Relaxed structures: SnGeO2

Biaxial strain was applied to SnGeO2 in the (001) plane. Positive strain is tensile. The atoms and the rest of the lattice relaxed, so that the only stress is the imposed one.

SnGeO2 (P4mm), relaxed in LDA (our DFT code):
{"group": "P4mm", "cell": {"a": 3.648, "c": 4.433}, "sites": [["Ge", "1a", 0, 0, 0.7689], ["O", "2c", 0, 0.5, 0.9862], ["Sn", "1b", 0.5, 0.5, 0.2587]]}

SnGeO2 (P4mm), -1.5% biaxial strain in the (001) plane, relaxed in rVV10 (VASP):
{"group": "P4mm", "cell": {"a": 3.72, "c": 4.765}, "sites": [["Ge", "1a", 0, 0, 0.7752], ["O", "2c", 0, 0.5, 0.9881], ["Sn", "1b", 0.5, 0.5, 0.2486]]}

SnGeO2 (P4mm), -1.5% biaxial strain in the (001) plane, relaxed in LDA (our DFT code):
{"group": "P4mm", "cell": {"a": 3.594, "c": 4.472}, "sites": [["Ge", "1a", 0, 0, 0.7676], ["O", "2c", 0, 0.5, 0.9857], ["Sn", "1b", 0.5, 0.5, 0.2611]]}

SnGeO2 (P4mm), -1.5% biaxial strain in the (001) plane, relaxed in r2SCAN+rVV10 (our DFT code):
{"group": "P4mm", "cell": {"a": 3.617, "c": 4.59}, "sites": [["Ge", "1a", 0, 0, 0.7724], ["O", "2c", 0, 0.5, 0.9866], ["Sn", "1b", 0.5, 0.5, 0.2545]]}

SnGeO2 (P4mm), -3% biaxial strain in the (001) plane, relaxed in rVV10 (VASP):
{"group": "P4mm", "cell": {"a": 3.663, "c": 4.824}, "sites": [["Ge", "1a", 0, 0, 0.7747], ["O", "2c", 0, 0.5, 0.9878], ["Sn", "1b", 0.5, 0.5, 0.2497]]}

SnGeO2 (P4mm), -3% biaxial strain in the (001) plane, relaxed in LDA (our DFT code):
{"group": "P4mm", "cell": {"a": 3.539, "c": 4.505}, "sites": [["Ge", "1a", 0, 0, 0.7659], ["O", "2c", 0, 0.5, 0.985], ["Sn", "1b", 0.5, 0.5, 0.264]]}

SnGeO2 (P4mm), -3% biaxial strain in the (001) plane, relaxed in r2SCAN+rVV10 (our DFT code):
{"group": "P4mm", "cell": {"a": 3.562, "c": 4.631}, "sites": [["Ge", "1a", 0, 0, 0.7714], ["O", "2c", 0, 0.5, 0.986], ["Sn", "1b", 0.5, 0.5, 0.2566]]}

SnGeO2 (P4mm), -4.5% biaxial strain in the (001) plane, relaxed in rVV10 (VASP):
{"group": "P4mm", "cell": {"a": 3.606, "c": 4.89}, "sites": [["Ge", "1a", 0, 0, 0.7746], ["O", "2c", 0, 0.5, 0.9875], ["Sn", "1b", 0.5, 0.5, 0.2505]]}

SnGeO2 (P4mm), -4.5% biaxial strain in the (001) plane, relaxed in LDA (our DFT code):
{"group": "P4mm", "cell": {"a": 3.484, "c": 4.55}, "sites": [["Ge", "1a", 0, 0, 0.7653], ["O", "2c", 0, 0.5, 0.9844], ["Sn", "1b", 0.5, 0.5, 0.2659]]}

SnGeO2 (P4mm), -4.5% biaxial strain in the (001) plane, relaxed in r2SCAN+rVV10 (our DFT code):
{"group": "P4mm", "cell": {"a": 3.507, "c": 4.659}, "sites": [["Ge", "1a", 0, 0, 0.7698], ["O", "2c", 0, 0.5, 0.9852], ["Sn", "1b", 0.5, 0.5, 0.2597]]}

SnGeO2 (P4mm), -4.5% biaxial strain in the (001) plane, other dimensions held, relaxed in rVV10 (VASP):
{"group": "P4mm", "cell": {"a": 3.606, "c": 4.711}, "sites": [["Ge", "1a", 0, 0, 0.7681], ["O", "2c", 0, 0.5, 0.9866], ["Sn", "1b", 0.5, 0.5, 0.2587]]}

SnGeO2 (P4mm), -4.5% biaxial strain in the (001) plane, other dimensions held, relaxed in LDA (our DFT code):
{"group": "P4mm", "cell": {"a": 3.484, "c": 4.432}, "sites": [["Ge", "1a", 0, 0, 0.7607], ["O", "2c", 0, 0.5, 0.9838], ["Sn", "1b", 0.5, 0.5, 0.2718]]}

SnGeO2 (P4mm), -4.5% biaxial strain in the (001) plane, other dimensions held, relaxed in r2SCAN+rVV10 (our DFT code):
{"group": "P4mm", "cell": {"a": 3.507, "c": 4.557}, "sites": [["Ge", "1a", 0, 0, 0.7659], ["O", "2c", 0, 0.5, 0.9847], ["Sn", "1b", 0.5, 0.5, 0.2647]]}
